Relaxed structures from a DFT study of Hf on Y's site in Y2O3 (Ia-3)

They can include metastable forms and reference structures, such as a clean host or a free molecule. Learned potentials proposed many of the starting structures, and made any amorphous part.

A periodic cell (HfO96Y63, charge -1), relaxed in r2SCAN:
160
Lattice="-10.6087 -10.6087 0 -10.6087 0 -10.6087 0 -10.6087 -10.6087" pbc="T T T"
Y -21.093 -21.087 -21.104
O -12.04 -11.968 -20.152
O -14.86 -14.416 -19.838
O -17.302 -16.967 -19.704
Y -13.6 -15.908 -18.569
Y -12.913 -10.605 -18.566
Y -10.459 -8.071 -18.312
Y -15.911 -13.264 -18.222
O -17.055 -19.804 -17.435
O -17.293 -14.862 -17.404
O -14.534 -11.659 -17.409
O -14.879 -17.429 -17.291
O -11.657 -12.118 -17.277
O -9.127 -9.754 -17.322
O -19.709 -17.332 -16.96
O -14.422 -14.546 -16.954
O -12.042 -9.247 -16.962
Y -13.26 -18.228 -15.911
Y -15.924 -15.922 -15.923
Y -18.568 -13.608 -15.909
Y -13.26 -12.926 -15.914
Y -10.602 -10.64 -15.894
Y -7.951 -8.335 -15.924
O -14.425 -19.841 -14.882
O -17.406 -17.306 -14.878
O -12.102 -14.542 -14.876
O -14.401 -9.232 -14.887
O -9.119 -12.009 -14.832
O -11.66 -17.409 -14.54
O -16.951 -14.427 -14.536
O -14.871 -12.103 -14.54
O -9.56 -9.118 -14.533
O -11.642 -6.798 -14.537
O -14.54 -16.954 -14.427
O -19.837 -14.87 -14.418
O -9.234 -14.895 -14.399
O -11.989 -11.674 -14.408
O -6.678 -9.566 -14.447
Y -15.908 -18.572 -13.615
Y -10.604 -13.273 -13.598
Y -18.218 -15.912 -13.265
Y -12.926 -15.911 -13.263
Y -13.594 -10.604 -13.273
Y -8.293 -10.617 -13.266
Y -2.978 -10.598 -13.255
Y -12.911 -5.3 -13.265
Y -10.603 -18.561 -12.925
Y -15.911 -13.26 -12.923
Y -5.297 -13.264 -12.918
Y -10.599 -7.951 -12.922
O -11.967 -20.153 -12.08
O -9.245 -16.958 -12.072
O -14.545 -14.87 -12.105
O -17.264 -11.654 -12.09
O -6.673 -11.646 -12.107
O -11.972 -9.562 -12.11
O -9.223 -6.342 -12.1
O -11.682 -14.395 -11.995
O -9.561 -12.101 -11.981
O -14.842 -9.119 -11.992
O -4.265 -9.117 -11.994
O -6.344 -6.796 -11.993
O -11.644 -3.804 -11.978
O -20.14 -12.085 -11.936
O -12.113 -17.271 -11.662
O -14.401 -11.99 -11.67
O -9.102 -9.228 -11.66
O -12.087 -6.675 -11.652
O -17.409 -14.526 -11.648
O -6.793 -14.533 -11.643
O -3.799 -11.979 -11.647
Y -10.617 -15.879 -10.62
Y -13.271 -13.596 -10.603
Y -18.543 -12.902 -10.586
Y -7.95 -12.909 -10.609
Y -15.865 -10.619 -10.606
Y -10.598 -10.604 -10.613
Y -5.298 -10.604 -10.609
Y -13.242 -8.296 -10.616
Y -2.654 -8.287 -10.615
Y -7.953 -7.607 -10.609
Y -10.6 -5.292 -10.605
Y -5.306 -5.296 -10.604
Y -13.238 -2.972 -10.597
Y -8.073 -18.298 -10.466
O -9.116 -14.492 -9.566
O -12.098 -11.972 -9.572
O -17.294 -9.252 -9.593
O -6.8 -9.227 -9.57
O -14.41 -6.68 -9.566
O -3.819 -6.664 -9.566
O -9.104 -3.919 -9.56
O -9.652 -17.253 -9.208
O -14.914 -14.378 -9.239
O -6.342 -12.099 -9.229
O -17.026 -11.948 -9.168
O -11.631 -9.108 -9.234
O -1.13 -9.088 -9.218
O -9.565 -6.793 -9.23
O -12.007 -14.832 -9.119
O -9.226 -11.636 -9.114
O -14.49 -9.556 -9.121
O -3.946 -9.568 -9.11
O -6.688 -6.345 -9.117
O -11.976 -4.256 -9.105
O -9.129 -1.058 -8.995
Y -10.608 -13.253 -8.304
Y -15.895 -7.955 -8.321
Y -5.302 -7.948 -8.303
Y -10.59 -2.645 -8.278
Hf -18.373 -10.337 -8.165
Y -8.316 -15.908 -7.959
Y -12.901 -10.605 -7.955
Y -7.605 -10.604 -7.957
Y -8.3 -5.302 -7.948
Y -2.99 -5.293 -7.949
Y -10.6 -7.955 -7.609
Y -5.36 -2.595 -7.604
O -14.53 -11.64 -6.808
O -9.223 -9.569 -6.802
O -11.989 -6.35 -6.8
O -1.371 -6.34 -6.816
O -6.688 -4.264 -6.798
O -9.563 -14.419 -6.682
O -11.646 -12.099 -6.681
O -6.342 -9.113 -6.687
O -4.255 -6.796 -6.686
O -9.569 -3.824 -6.67
O -3.826 -3.908 -6.351
O -6.798 -11.986 -6.345
O -12.091 -9.229 -6.347
O -9.111 -6.688 -6.346
O -6.8 -1.398 -6.297
Y -13.261 -12.915 -5.306
Y -10.599 -10.61 -5.301
Y -5.294 -10.603 -5.308
Y -7.947 -8.302 -5.302
Y -2.612 -7.617 -5.338
Y -10.603 -5.309 -5.295
Y -5.3 -5.3 -5.303
Y -0.005 -5.328 -5.332
Y -7.949 -2.991 -5.297
Y -5.34 -0.03 -5.346
O -9.112 -11.991 -4.252
O -6.793 -6.688 -4.255
O -1.482 -3.92 -4.258
O -9.564 -9.112 -3.953
O -6.345 -3.825 -3.911
O -4.259 -1.486 -3.931
O -11.977 -11.649 -3.807
O -6.668 -9.572 -3.817
O -3.912 -6.349 -3.819
Y -10.595 -13.247 -2.971
Y -5.3 -7.95 -2.985
Y -8.284 -10.609 -2.652
Y -7.612 -5.338 -2.616
O -3.916 -4.256 -1.486
O -6.339 -6.819 -1.359
O -9.085 -9.21 -1.145
Y -5.32 -5.324 -0.008

A periodic cell (HfO48Y31, charge +1), relaxed in HSE06:
80
Lattice="0 0 -10.6087 0 10.6087 0 10.6087 0 0" pbc="T T T"
Y 0.014 0.03 -10.602
Y 7.962 7.622 -10.606
Y 2.662 8.32 -10.599
O 6.787 3.928 -9.561
O 1.491 6.717 -9.554
O 9.16 9.24 -9.562
O 3.705 1.306 -9.452
O 9.557 1.496 -9.229
O 1.037 3.827 -9.235
O 6.328 6.819 -9.234
O 4.213 9.221 -9.158
O 6.67 1.052 -9.12
O 3.919 4.238 -9.12
O 9.226 6.368 -9.107
O 1.482 9.659 -9.023
Y 5.304 2.657 -8.298
Y 0.01 7.963 -8.292
Hf 3.026 0 -7.959
Y 8.304 0 -7.958
Y 2.304 5.305 -7.959
Y 7.612 5.305 -7.959
Y 0.01 2.645 -7.626
Y 5.304 7.952 -7.62
O 1.482 0.949 -6.895
O 4.213 1.388 -6.761
O 9.226 4.241 -6.811
O 3.919 6.372 -6.798
O 6.669 9.557 -6.798
O 6.329 3.79 -6.684
O 1.037 6.782 -6.683
O 9.557 9.112 -6.688
O 3.702 9.303 -6.467
O 9.161 1.368 -6.354
O 1.491 3.892 -6.363
O 6.787 6.681 -6.357
Y 2.662 2.288 -5.319
Y 7.963 2.987 -5.312
Y 5.302 5.307 -5.304
Y 10.604 5.291 -5.306
Y 2.629 7.608 -5.31
Y 7.958 8.293 -5.305
Y 0.014 10.578 -5.315
Y 5.312 10.6 -5.304
O 6.786 1.366 -4.28
O 3.809 3.912 -4.273
O 9.123 6.682 -4.26
O 1.501 9.223 -4.246
O 1.052 1.488 -3.964
O 9.557 3.806 -3.931
O 4.251 6.806 -3.933
O 6.342 9.118 -3.929
O 3.928 1.035 -3.838
O 6.683 4.253 -3.821
O 1.381 6.347 -3.824
O 9.238 9.566 -3.823
Y 5.302 2.654 -3.005
Y 0.001 7.952 -2.988
Y 2.311 0.001 -2.655
Y 7.616 0 -2.655
Y 2.995 5.304 -2.655
Y 8.297 5.304 -2.654
Y 0.001 2.657 -2.321
Y 5.302 7.955 -2.304
O 9.238 1.043 -1.486
O 1.38 4.263 -1.485
O 6.682 6.356 -1.488
O 3.928 9.574 -1.471
O 6.342 1.492 -1.38
O 4.252 3.803 -1.377
O 9.557 6.803 -1.378
O 1.052 9.121 -1.345
O 1.501 1.387 -1.062
O 9.123 3.927 -1.049
O 3.808 6.696 -1.036
O 6.786 9.243 -1.03
Y 5.312 0.01 -0.005
Y 7.958 2.316 -0.003
Y 2.63 3.002 0.001
Y 5.302 5.303 -0.005
Y 10.603 5.317 -0.002

A periodic cell (HfO48Y31, charge -1), relaxed in HSE06:
80
Lattice="0 0 -10.6087 0 10.6087 0 10.6087 0 0" pbc="T T T"
Y 7.962 7.628 -10.591
Y 2.673 8.314 -10.585
Y 5.356 10.588 -10.605
Y 0.111 0.118 -10.511
Y 2.529 2.915 -10.464
O 3.935 1.366 -9.626
O 6.789 3.936 -9.563
O 1.492 6.724 -9.556
O 9.172 9.248 -9.543
O 9.486 1.515 -9.226
O 0.95 3.966 -9.209
O 6.313 6.83 -9.231
O 4.185 9.264 -9.16
O 6.704 1.042 -9.118
O 3.901 4.241 -9.107
O 9.21 6.378 -9.108
O 1.461 9.556 -9.01
Y 5.321 2.655 -8.328
Y 0.008 7.957 -8.282
Hf 2.822 0.3 -8.19
Y 8.315 0 -7.954
Y 2.285 5.3 -7.947
Y 7.61 5.313 -7.948
Y 0.148 2.535 -7.706
Y 5.245 7.999 -7.588
O 4.157 1.402 -6.832
O 9.215 4.272 -6.797
O 3.913 6.328 -6.787
O 6.691 9.56 -6.803
O 1.465 0.855 -6.715
O 6.334 3.78 -6.684
O 1.035 6.768 -6.669
O 9.556 9.094 -6.667
O 9.18 1.358 -6.355
O 1.495 3.868 -6.349
O 6.774 6.68 -6.341
O 3.867 9.146 -6.216
Y 2.657 2.262 -5.311
Y 7.991 2.981 -5.335
Y 5.296 5.287 -5.305
Y 10.599 5.269 -5.317
Y 2.655 7.587 -5.281
Y 7.951 8.285 -5.3
Y 0.004 10.566 -5.279
Y 5.28 10.568 -5.339
O 6.81 1.368 -4.278
O 3.813 3.89 -4.265
O 9.12 6.673 -4.256
O 1.481 9.191 -4.21
O 1.045 1.48 -3.949
O 9.559 3.802 -3.929
O 4.265 6.75 -3.898
O 6.353 9.112 -3.924
O 3.937 1.033 -3.846
O 6.69 4.25 -3.824
O 1.37 6.312 -3.781
O 9.231 9.537 -3.796
Y 5.311 2.642 -2.998
Y 0.009 7.945 -2.966
Y 7.632 0.002 -2.656
Y 8.293 5.301 -2.657
Y 2.323 10.592 -2.655
Y 3.001 5.258 -2.617
Y 0.009 2.654 -2.32
Y 5.311 7.939 -2.31
O 9.255 1.064 -1.478
O 1.367 4.252 -1.456
O 6.681 6.343 -1.483
O 3.952 9.552 -1.483
O 6.368 1.474 -1.391
O 4.283 3.802 -1.379
O 9.536 6.815 -1.378
O 1.076 9.126 -1.323
O 1.518 1.39 -1.152
O 9.113 3.941 -1.056
O 6.82 9.219 -1.054
O 3.809 6.686 -1.025
Y 7.963 2.315 -0.012
Y 5.281 5.286 -0.001
Y 10.601 5.34 -0.009

A periodic cell (HfO48Y31, net moment 1 μB), relaxed in HSE06:
80
Lattice="0 0 -10.6087 0 10.6087 0 10.6087 0 0" pbc="T T T"
Y 10.602 0.025 -10.599
Y 2.661 8.312 -10.603
O 6.797 3.939 -9.551
O 1.491 6.707 -9.552
O 9.144 9.232 -9.548
O 3.679 1.317 -9.392
O 9.543 1.488 -9.216
O 1.037 3.816 -9.243
O 6.342 6.831 -9.228
O 4.202 9.224 -9.173
O 6.65 1.068 -9.133
O 3.929 4.229 -9.136
O 9.229 6.359 -9.112
O 1.464 9.64 -9.013
Y 5.302 2.657 -8.294
Y 0.005 7.954 -8.288
Y 8.291 0.002 -7.962
Y 2.306 5.28 -7.977
Y 7.616 5.308 -7.955
Hf 3.022 10.599 -7.955
Y 0.01 2.647 -7.63
Y 5.304 7.955 -7.629
O 1.473 0.952 -6.878
O 4.227 1.389 -6.754
O 9.223 4.244 -6.804
O 3.921 6.363 -6.808
O 6.677 9.544 -6.809
O 6.328 3.789 -6.679
O 1.037 6.774 -6.685
O 9.563 9.114 -6.683
O 3.721 9.284 -6.465
O 1.487 3.89 -6.369
O 6.786 6.675 -6.351
O 9.152 1.369 -6.346
Y 2.663 2.278 -5.321
Y 7.946 2.987 -5.289
Y 5.301 5.29 -5.291
Y 10.606 5.289 -5.303
Y 2.63 7.609 -5.308
Y 7.964 8.289 -5.306
Y 0.024 10.581 -5.296
Y 5.321 10.596 -5.315
O 6.776 1.358 -4.28
O 3.795 3.902 -4.271
O 9.128 6.683 -4.259
O 1.514 9.231 -4.243
O 3.92 0.993 -3.929
O 1.056 1.502 -3.949
O 9.552 3.813 -3.929
O 4.254 6.8 -3.939
O 6.352 9.106 -3.941
O 6.674 4.256 -3.811
O 1.38 6.354 -3.828
O 9.246 9.561 -3.822
Y 0.022 7.968 -2.984
Y 5.228 2.591 -2.947
Y 7.623 0.002 -2.654
Y 3.008 5.316 -2.653
Y 8.293 5.303 -2.654
Y 2.365 0.076 -2.587
Y 10.6 2.653 -2.309
Y 5.308 7.954 -2.304
O 9.234 1.032 -1.483
O 1.395 4.256 -1.503
O 6.696 6.367 -1.481
O 3.919 9.496 -1.488
O 6.432 1.513 -1.399
O 4.3 3.921 -1.395
O 9.568 6.807 -1.378
O 1.053 9.132 -1.332
O 6.776 9.255 -1.051
O 1.393 1.398 -1.019
O 9.129 3.932 -1.047
O 3.812 6.702 -1.025
Y 5.225 0.098 -0.091
Y 2.701 2.95 -0.085
Y 7.96 2.318 0.001
Y 0.012 5.302 -0.004
Y 5.309 5.319 0
Y 7.959 7.635 -0.004

A periodic cell (HfO48Y31, charge +1), relaxed in DD-RSH-CAM:
80
Lattice="0 0 -10.6087 0 10.6087 0 10.6087 0 0" pbc="T T T"
Y 0.01 0.03 -10.607
Y 2.659 8.323 -10.606
O 6.779 3.924 -9.56
O 1.483 6.722 -9.553
O 9.169 9.234 -9.561
O 3.717 1.309 -9.449
O 9.557 1.488 -9.227
O 1.04 3.837 -9.231
O 6.33 6.809 -9.231
O 4.213 9.224 -9.157
O 6.672 1.054 -9.13
O 3.916 4.233 -9.126
O 9.22 6.364 -9.118
O 1.487 9.652 -9.034
Y 5.308 2.659 -8.303
Y 0.005 7.957 -8.295
Hf 3.031 -0.001 -7.958
Y 8.312 0 -7.959
Y 2.297 5.305 -7.959
Y 7.606 5.304 -7.959
Y 0.004 2.652 -7.623
Y 5.307 7.95 -7.615
O 1.488 0.958 -6.885
O 4.213 1.384 -6.761
O 9.22 4.244 -6.8
O 3.916 6.375 -6.791
O 6.672 9.556 -6.789
O 6.329 3.799 -6.687
O 1.039 6.772 -6.687
O 9.556 9.121 -6.691
O 3.717 9.3 -6.469
O 9.168 1.376 -6.357
O 1.483 3.888 -6.365
O 6.779 6.684 -6.359
Y 2.659 2.287 -5.312
Y 7.965 2.997 -5.309
Y 5.302 5.308 -5.303
Y 10.603 5.293 -5.305
Y 2.626 7.599 -5.309
Y 7.959 8.298 -5.305
Y 0.01 10.58 -5.312
Y 5.317 10.603 -5.3
O 6.779 1.374 -4.277
O 3.818 3.91 -4.271
O 9.129 6.686 -4.258
O 1.492 9.218 -4.245
O 1.055 1.479 -3.959
O 9.558 3.817 -3.926
O 4.249 6.798 -3.929
O 6.343 9.125 -3.926
O 3.925 1.038 -3.846
O 6.685 4.254 -3.828
O 1.383 6.348 -3.83
O 9.233 9.562 -3.83
Y 5.303 2.656 -3.01
Y 0 7.95 -2.994
Y 2.306 0 -2.655
Y 7.61 0 -2.654
Y 2.999 5.305 -2.654
Y 8.303 5.304 -2.655
Y -0.001 2.658 -2.315
Y 5.303 7.954 -2.3
O 9.233 1.046 -1.48
O 1.384 4.261 -1.479
O 6.685 6.356 -1.48
O 3.925 9.571 -1.463
O 6.342 1.484 -1.383
O 4.248 3.811 -1.381
O 9.557 6.791 -1.383
O 1.054 9.13 -1.35
O 1.492 1.391 -1.064
O 9.129 3.923 -1.051
O 3.818 6.7 -1.038
O 6.779 9.236 -1.032
Y 5.316 0.006 -0.008
Y 7.959 2.31 -0.004
Y 2.626 3.01 0
Y 5.301 5.301 -0.007
Y 10.604 5.316 -0.004
Y 7.965 7.614 0

A periodic cell (HfO48Y31, charge -1), relaxed in DD-RSH-CAM:
80
Lattice="0 0 -10.6087 0 10.6087 0 10.6087 0 0" pbc="T T T"
Y 7.964 7.624 -10.592
Y 2.669 8.317 -10.584
Y 5.352 10.59 -10.604
Y 0.108 0.118 -10.513
Y 2.53 2.914 -10.467
O 3.939 1.366 -9.618
O 6.781 3.932 -9.559
O 1.485 6.728 -9.553
O 9.177 9.245 -9.537
O 9.481 1.507 -9.226
O 0.956 3.973 -9.21
O 6.318 6.822 -9.228
O 4.179 9.272 -9.156
O 6.705 1.045 -9.126
O 3.899 4.237 -9.118
O 9.207 6.38 -9.116
O 1.463 9.556 -9.018
Y 5.32 2.655 -8.33
Y 0.008 7.958 -8.284
Hf 2.821 0.301 -8.189
Y 8.316 0 -7.954
Y 2.284 5.298 -7.948
Y 7.606 5.314 -7.947
Y 0.144 2.539 -7.711
Y 5.248 7.998 -7.582
O 4.151 1.393 -6.836
O 9.205 4.278 -6.785
O 3.91 6.328 -6.78
O 6.694 9.559 -6.792
O 1.468 0.859 -6.713
O 6.336 3.787 -6.688
O 1.039 6.76 -6.672
O 9.553 9.101 -6.67
O 9.186 1.362 -6.36
O 1.485 3.864 -6.354
O 6.769 6.683 -6.342
O 3.886 9.129 -6.202
Y 2.654 2.259 -5.312
Y 7.992 2.985 -5.333
Y 5.297 5.287 -5.304
Y 10.599 5.27 -5.317
Y 2.657 7.581 -5.278
Y 7.952 8.289 -5.3
Y 0.006 10.567 -5.284
Y 5.28 10.564 -5.333
O 6.804 1.371 -4.274
O 3.82 3.886 -4.264
O 9.127 6.677 -4.252
O 1.475 9.188 -4.209
O 3.932 1.036 -3.853
O 1.048 1.472 -3.948
O 9.558 3.81 -3.926
O 4.265 6.742 -3.892
O 6.359 9.117 -3.917
O 6.695 4.248 -3.831
O 1.374 6.315 -3.788
O 9.229 9.537 -3.804
Y 5.313 2.643 -3.004
Y 0.008 7.946 -2.971
Y 7.629 0.001 -2.655
Y 8.297 5.301 -2.656
Y 2.317 10.592 -2.654
Y 3.004 5.259 -2.616
Y 0.008 2.653 -2.319
Y 5.311 7.939 -2.304
O 9.25 1.07 -1.474
O 1.37 4.248 -1.452
O 6.686 6.347 -1.477
O 3.947 9.549 -1.475
O 6.369 1.467 -1.395
O 4.288 3.814 -1.389
O 9.536 6.807 -1.381
O 1.081 9.132 -1.327
O 1.508 1.391 -1.157
O 9.12 3.937 -1.059
O 6.812 9.216 -1.052
O 3.817 6.691 -1.025
Y 7.963 2.311 -0.012
Y 5.283 5.287 -0.001
Y 10.603 5.337 -0.008

A periodic cell (HfO48Y31, net moment 1 μB), relaxed in DD-RSH-CAM:
80
Lattice="0 0 -10.6087 0 10.6087 0 10.6087 0 0" pbc="T T T"
Y 10.604 0.026 -10.6
Y 2.66 8.316 -10.604
O 6.789 3.936 -9.548
O 1.483 6.712 -9.55
O 9.153 9.228 -9.546
O 3.687 1.316 -9.386
O 9.541 1.482 -9.213
O 1.035 3.826 -9.237
O 6.343 6.824 -9.223
O 4.197 9.232 -9.167
O 6.654 1.073 -9.139
O 3.925 4.226 -9.142
O 9.224 6.361 -9.118
O 1.473 9.639 -9.017
Y 5.301 2.657 -8.297
Y 0.004 7.954 -8.291
Y 8.297 0.001 -7.962
Y 2.301 5.28 -7.977
Y 7.611 5.308 -7.955
Hf 3.028 10.6 -7.956
Y 0.009 2.647 -7.628
Y 5.304 7.955 -7.624
O 1.482 0.951 -6.874
O 4.224 1.379 -6.759
O 9.218 4.241 -6.797
O 3.917 6.367 -6.801
O 6.68 9.543 -6.801
O 6.33 3.795 -6.684
O 1.04 6.767 -6.689
O 9.561 9.121 -6.687
O 3.727 9.284 -6.472
O 1.479 3.886 -6.371
O 6.779 6.679 -6.353
O 9.16 1.373 -6.349
Y 2.663 2.274 -5.321
Y 7.946 2.991 -5.289
Y 5.301 5.289 -5.291
Y 10.604 5.29 -5.304
Y 2.629 7.605 -5.308
Y 7.964 8.293 -5.306
Y 0.024 10.581 -5.296
Y 5.321 10.598 -5.314
O 6.769 1.363 -4.278
O 3.802 3.897 -4.268
O 9.134 6.687 -4.256
O 1.504 9.225 -4.243
O 3.918 0.997 -3.936
O 1.06 1.494 -3.946
O 9.55 3.82 -3.925
O 4.251 6.792 -3.935
O 6.355 9.114 -3.937
O 6.68 4.257 -3.82
O 1.383 6.356 -3.836
O 9.243 9.558 -3.829
Y 0.021 7.968 -2.988
Y 5.229 2.593 -2.948
Y 7.621 0.003 -2.653
Y 3.01 5.315 -2.652
Y 8.297 5.304 -2.653
Y 2.363 0.075 -2.588
Y 10.599 2.653 -2.306
Y 5.308 7.955 -2.301
O 9.231 1.035 -1.476
O 1.398 4.253 -1.495
O 6.699 6.37 -1.474
O 3.918 9.493 -1.48
O 6.434 1.505 -1.401
O 4.296 3.928 -1.398
O 9.565 6.8 -1.381
O 1.056 9.139 -1.335
O 6.771 9.25 -1.056
O 1.386 1.401 -1.023
O 9.135 3.929 -1.049
O 3.819 6.706 -1.027
Y 5.228 0.095 -0.089
Y 2.698 2.952 -0.083
Y 7.959 2.314 -0.001
Y 0.011 5.303 -0.005
Y 5.308 5.319 -0.002
Y 7.959 7.63 -0.003
